Relaxed structures: Co2Ni3

Films of Co2Ni3 were cut with (001) or (101) faces. Each has the bulk's composition, and bare surfaces. Indices refer to the conventional cell of the ordered crystal (I4/mmm). On the cubic axes of the simpler crystal in which Co and Ni aren't told apart, (001) is of the type {100} and (101) is of the type {551}. The in-plane lattice was held at the bulk's, and all atoms relaxed.

The (001) surface of Co2Ni3 (I4/mmm), 17.5 Å film, spin-polarized, relaxed in r2SCAN:
10
Lattice="2.4392 0 0 0 2.4392 0 0 0 28.7346" pbc="T T F"
Ni 1.22 1.22 6.43
Co 0 0 8.116
Ni 1.22 1.22 9.92
Co 0 0 11.713
Ni 1.22 1.22 13.479
Ni 0 0 15.256
Co 1.22 1.22 17.021
Ni 0 0 18.815
Co 1.22 1.22 20.619
Ni 0 0 22.304

The (001) surface of Co2Ni3 (I4/mmm), 17.5 Å film, spin-polarized, relaxed in PBEsol:
10
Lattice="2.4362 0 0 0 2.4362 0 0 0 28.7346" pbc="T T F"
Ni 1.218 1.218 6.566
Co 0 0 8.219
Ni 1.218 1.218 9.992
Co 0 0 11.756
Ni 1.218 1.218 13.476
Ni 0 0 15.259
Co 1.218 1.218 16.979
Ni 0 0 18.742
Co 1.218 1.218 20.515
Ni 0 0 22.169

The (101) surface of Co2Ni3 (I4/mmm), 9.7 Å film, spin-polarized, relaxed in r2SCAN:
20
Lattice="2.4392 0 0 -1.2196 8.9731 0 0 0 22.1653" pbc="T T F"
Co 1.22 1.548 6.63
Ni 1.22 5.121 7.057
Ni 1.22 8.605 7.478
Ni 0 3.191 7.88
Co 0 6.693 8.398
Co 1.22 1.252 8.9
Ni 1.22 4.762 9.399
Ni 1.22 8.286 9.892
Ni 0 2.827 10.367
Co 0 6.346 10.818
Co 1.22 0.925 11.347
Ni 1.22 4.444 11.798
Ni 1.22 7.958 12.273
Ni 0 2.509 12.766
Co 0 6.019 13.265
Co 1.22 0.577 13.768
Ni 1.22 4.08 14.286
Ni 1.22 7.639 14.687
Ni 0 2.15 15.108
Co 0 5.723 15.535

The (101) surface of Co2Ni3 (I4/mmm), 9.7 Å film, spin-polarized, relaxed in PBEsol:
20
Lattice="2.4362 0 0 -1.2181 8.8436 0 0 0 22.1653" pbc="T T F"
Co 1.218 1.536 6.623
Ni 1.218 5.063 7.069
Ni 1.218 8.507 7.489
Ni 0 3.142 7.888
Co 0 6.604 8.407
Co 1.218 1.245 8.891
Ni 1.218 4.702 9.4
Ni 1.218 8.184 9.897
Ni 0 2.769 10.368
Co 0 6.26 10.804
Co 1.218 0.906 11.361
Ni 1.218 4.397 11.797
Ni 1.218 7.826 12.268
Ni 0 2.464 12.765
Co 0 5.921 13.274
Co 1.218 0.561 13.758
Ni 1.218 4.024 14.277
Ni 1.218 7.503 14.676
Ni 0 2.103 15.097
Co 0 5.63 15.542
